Relaxed structures: BaMgAsH

In BaMgAsH, a fraction x of the As atoms was replaced by Sb. Every composition used one cell of 12 atoms with 3 of these sites, and the atoms and the lattice relaxed.

BaMgAsH (P3m1), relaxed in WC (GPAW):
{"group": "P3m1", "cell": {"a": 4.505, "c": 4.91}, "sites": [["As", "1c", "2/3", "1/3", 0.4586], ["Ba", "1a", 0, 0, 0.9944], ["H", "1b", "1/3", "2/3", 0.9279], ["Mg", "1b", "1/3", "2/3", 0.5281]]}

Ba3Mg3SbAs2H3 (R3), relaxed in PBEsol (our DFT code):
{"group": "R3", "cell": {"a": 7.92, "c": 14.89}, "sites": [["As", "3a", 0, 0, 0.4839], ["As", "3a", 0, 0, 0.8158], ["Ba", "9b", 0.0028, 0.3304, 0.3314], ["H", "9b", 0.0063, 0.6719, 0.6424], ["Mg", "9b", 0.0156, 0.681, 0.5113], ["Sb", "3a", 0, 0, 0.1542]]}

Ba3Mg3SbAs2H3 (R3), relaxed in WC (GPAW):
{"group": "R3", "cell": {"a": 7.925, "c": 14.976}, "sites": [["As", "3a", 0, 0, 0.484], ["As", "3a", 0, 0, 0.816], ["Ba", "9b", 0.0028, 0.3304, 0.3316], ["H", "9b", 0.0064, 0.672, 0.6417], ["Mg", "9b", 0.0155, 0.6808, 0.5116], ["Sb", "3a", 0, 0, 0.1542]]}

Ba3Mg3Sb2AsH3 (R3), relaxed in r2SCAN (our DFT code):
{"group": "R3", "cell": {"a": 8.084, "c": 15.762}, "sites": [["As", "3a", 0, 0, 0.1443], ["Ba", "9b", 0.0086, 0.3362, 0.6664], ["H", "9b", 0.0008, 0.6779, 0.3037], ["Mg", "9b", 0.0017, 0.6856, 0.1826], ["Sb", "3a", 0, 0, 0.4857], ["Sb", "3a", 0, 0, 0.8207]]}

Ba3Mg3Sb2AsH3 (R3), relaxed in PBEsol (our DFT code):
{"group": "R3", "cell": {"a": 8.059, "c": 15.027}, "sites": [["As", "3a", 0, 0, 0.8122], ["Ba", "9b", 0.007, 0.336, 0.3308], ["H", "9b", 0.0006, 0.6745, 0.9756], ["Mg", "9b", 0.0014, 0.6837, 0.8463], ["Sb", "3a", 0, 0, 0.1521], ["Sb", "3a", 0, 0, 0.4866]]}

Ba3Mg3Sb2AsH3 (R3), relaxed in WC (GPAW):
{"group": "R3", "cell": {"a": 8.062, "c": 15.096}, "sites": [["As", "3a", 0, 0, 0.8125], ["Ba", "9b", 0.0069, 0.3359, 0.331], ["H", "9b", 0.0006, 0.6745, 0.975], ["Mg", "9b", 0.0014, 0.6835, 0.8465], ["Sb", "3a", 0, 0, 0.1523], ["Sb", "3a", 0, 0, 0.4867]]}

BaMgSbH (P3m1), relaxed in WC (GPAW):
{"group": "P3m1", "cell": {"a": 4.743, "c": 5.026}, "sites": [["Ba", "1a", 0, 0, 0.0118], ["H", "1b", "1/3", "2/3", 0.0723], ["Mg", "1b", "1/3", "2/3", 0.4581], ["Sb", "1c", "2/3", "1/3", 0.5488]]}
